Orthorhombic Ta5NbW6 from first principles

The starting structure is a calculated one from the Alexandria database (agm006110757).

The geometry is from r2SCAN (our DFT code, 500 eV cutoff) under symmetry constraints. Single-point runs followed with the hybrid HSE06 (our DFT code). Values from PBEsol (our DFT code) follow a separate relaxation.

Computing times, on virtual CPUs of a shared AMD EPYC server
Method | k-points | One run
r2SCAN (our DFT code) | 7×7×7 | 2.4 min on 1 CPU
r2SCAN (VASP) | 7×7×7 | not given
PBEsol (our DFT code) | 7×7×7 | 74 s on 1 CPU
MS-PBEl (VASP) | 7×7×7 | not given
r2SCAN (our DFT code, second run) | 7×7×7 | 73 s on 1 CPU
HSE06 (our DFT code) | 7×7×7 | 56 s on 16 CPUs
One run is the wall time to compute the 12-atom cell from scratch, at fixed geometry with those k-points, plus any analysis of its bands, orbitals and charges, which differs between methods.

HSE06 tends to make a metal's bands too wide and its moments too large, so a GGA is often nearer to measurement. The density of states is a broadened average over interpolated bands, and can be 20% or more from the value at the Fermi level itself.

The crystal is orthorhombic (Immm). Its primitive cell in POSCAR format:
Ta5NbW6
1.0
-4.5665 0 0
0 6.4558 0
2.2832 -3.2279 -6.8321
Nb Ta W
1 5 6
Direct
0 0.5 0
0 0 0
0.6674 0.6674 0.3348
0.3326 0.3326 0.6652
0.3335 0.8335 0.667
0.6665 0.1665 0.333
0.5 0.7495 0
0.5 0.2505 0
0.8335 0.0838 0.667
0.1665 0.9162 0.333
0.8335 0.5832 0.667
0.1665 0.4168 0.333

At 0 K, PBEsol finds no imaginary vibration at the zone centre.

Property | Method and value
Formation energy (eV/atom) | r2SCAN gives −0.088, PBEsol gives −0.093
Volume per atom (Å³) | r2SCAN gives 16.78, PBEsol gives 16.50
Bulk modulus (GPa) | PBEsol gives 261
Density of states within 0.4 eV of E_F (states/eV per atom) | r2SCAN gives 0.73, HSE06 gives 0.65, PBEsol gives 0.72
Shear modulus (GPa) | PBEsol gives 79
Debye temperature from elasticity (K) | PBEsol gives 279

It has no band gap in r2SCAN, and the states at the Fermi level are mainly W d and Ta d. It has none in HSE06 either. The machine-learned potential PET-MAD-S 1.6 disagrees on the bulk modulus, giving 180 GPa.